Monoclinic PbSiBr6 from first principles

This crystal was built from PbSiCl6 (C2; itself made from AlCl3 by substitution) by replacing Cl by Br.

The geometry is from PBE+D3(BJ) (VASP, 450 eV cutoff) under symmetry constraints. Single-point runs followed with the hybrid B3PW91 (PySCF). Values from the machine-learned potential MACE-MPA-0+D3(BJ) follow a separate relaxation.

Computing times, on virtual CPUs of a shared server
Method | k-points | One run
PBE+D3(BJ) (VASP) | 4×4×4 | not given
B3PW91 (PySCF) | 3×3×2 | 37 min on 1 CPU
MACE-MPA-0+D3(BJ) | n/a | under 1 s on 1 CPU
One run is the wall time to compute the 8-atom cell from scratch, at fixed geometry with those k-points, plus any analysis of its bands, orbitals and charges, which differs between methods.

A machine-learned potential finds that this structure, once disturbed, distorts and gains at least 11 meV per atom. The B3PW91 k-mesh misses a band edge, which was reached by a step of 0.13 eV along the PBE+D3(BJ) bands. Spin-orbit coupling is left out of the properties listed below, though the crystal holds Pb. The formation energy's elemental references include the Br2 molecule. In PBE+D3(BJ), the valence edge lies off the points of symmetry and was only roughly located, which at times puts the hole mass 10% or more off.

{"space_group": "C2 (No. 5)", "abc_angstrom": [7.006, 12.406, 6.482], "angles": [90, 111.74, 90], "sites": [["Si", "2a", 0, 0.166, 0], ["Br", "4c", 0.2261, 0.0326, 0.2507], ["Br", "4c", 0.2077, 0.1587, 0.7773], ["Br", "4c", 0.209, 0.3066, 0.245], ["Pb", "2a", 0, 0.8381, 0]]}

Property | PBE+D3(BJ) | B3PW91 | MACE-MPA-0+D3(BJ)
Band gap (eV) | 2.01 | 3.30 | n/a
Formation energy (eV/atom) | −0.914 | n/a | −0.980
Volume per atom (Å³) | 32.71 | n/a | 34.47
Harmonic-mean hole mass (m_e) | 1.54 | n/a | n/a

In PBE+D3(BJ) the gap is indirect; the valence edge is mainly Br p; the conduction edge is mainly Br p and Si s. mBJ in the program VASP has no result, as it failed a test of convergence.

At 0 K, MACE-MPA-0+D3(BJ) finds a vibration that is very soft or unstable.